Computed properties of Ti2RhCo3Ni2 (P4mm)

This crystal was modelled from Ti2RhCo3Al2 (P4mm; itself made from TiCo2Al by substitution) by replacing Al by Ni.

Our DFT code relaxed the cell in r2SCAN, with our DFT code's soft PAW datasets, plane waves to 500 eV, Gaussian smearing of 0.1 eV. That geometry also served for PBEsol+SOC (VASP). A copy was also relaxed with PBEsol (our DFT code).

Computing times, on virtual CPUs of a shared AMD EPYC server
Method | k-points | One run
r2SCAN (our DFT code) | 12×12×3 | 2.9 min on 1 CPU
PBEsol (our DFT code) | 12×12×3 | 1.7 min on 1 CPU
PBEsol+SOC (VASP) | 12×12×3 | not given
r2SCAN (our DFT code, second run) | 12×12×3 | 2.4 min on 1 CPU
PBEsol+DMFT (w2dynamics) | 14×14×4 | not given
One run is the wall time to compute the 8-atom cell from scratch, at fixed geometry with those k-points, plus any analysis of its bands, orbitals and charges, which differs between methods. DMFT's k-points and times are for primitive cells, which can have fewer atoms, and one run covers its bands and all the iterations of its loop.

A machine-learned potential finds that this structure, once disturbed, distorts and gains at least 45 meV per atom. r2SCAN tends to overstate a metal's moments. The density of states is a broadened average over interpolated bands, and can be 20% or more from the value at the Fermi level itself. Bulk Ti2RhCo3Ni2 was computed with parallel spins. At its relaxed geometry under PBEsol, the lower of two antiparallel starts ends within 15 meV per magnetic atom, so the true order is left open. That test may not hold for r2SCAN, which finds much larger moments.

The crystal is tetragonal (P4mm). Its primitive cell in fractional coordinates:
a, b, c = 3.025, 3.025, 10.867 Å; α, β, γ = 90°, 90°, 90°
Ni 0 0 0.9987
Ni 0 0 0.5207
Ti 0 0 0.2435
Ti 0 0 0.7537
Co 0.5 0.5 0.11
Co 0.5 0.5 0.6176
Co 0.5 0.5 0.881
Rh 0.5 0.5 0.3747

Property | Method and value
Formation energy (eV/atom) | PBEsol gives −0.227
Spin moment per atom (μB) | PBEsol gives 0.41, PBEsol+SOC gives 0.46
Volume per atom (Å³) | PBEsol gives 11.92
Density of states at E_F (states/eV per atom) | PBEsol gives 1.26, PBEsol+SOC gives 1.31

The hybrid HSE06 in our DFT code has no result, as its electronic state failed the program's own checks. Dynamical mean-field theory (PBEsol+DMFT in w2dynamics; U = 7.3 eV and J = 0.88 eV on Co d; U = 8.5 eV and J = 0.93 eV on Ni d; U = 4.5 eV and J = 0.67 eV on Rh d; U = 3.7 eV and J = 0.57 eV on Ti d) describes the paramagnet at 600 K. Such results depend on U and J. The paramagnet is a Fermi liquid. It has a mass enhancement of 2.5 and no large unscreened d moment.

At 0 K, PBEsol finds almost no stiffness against one strain.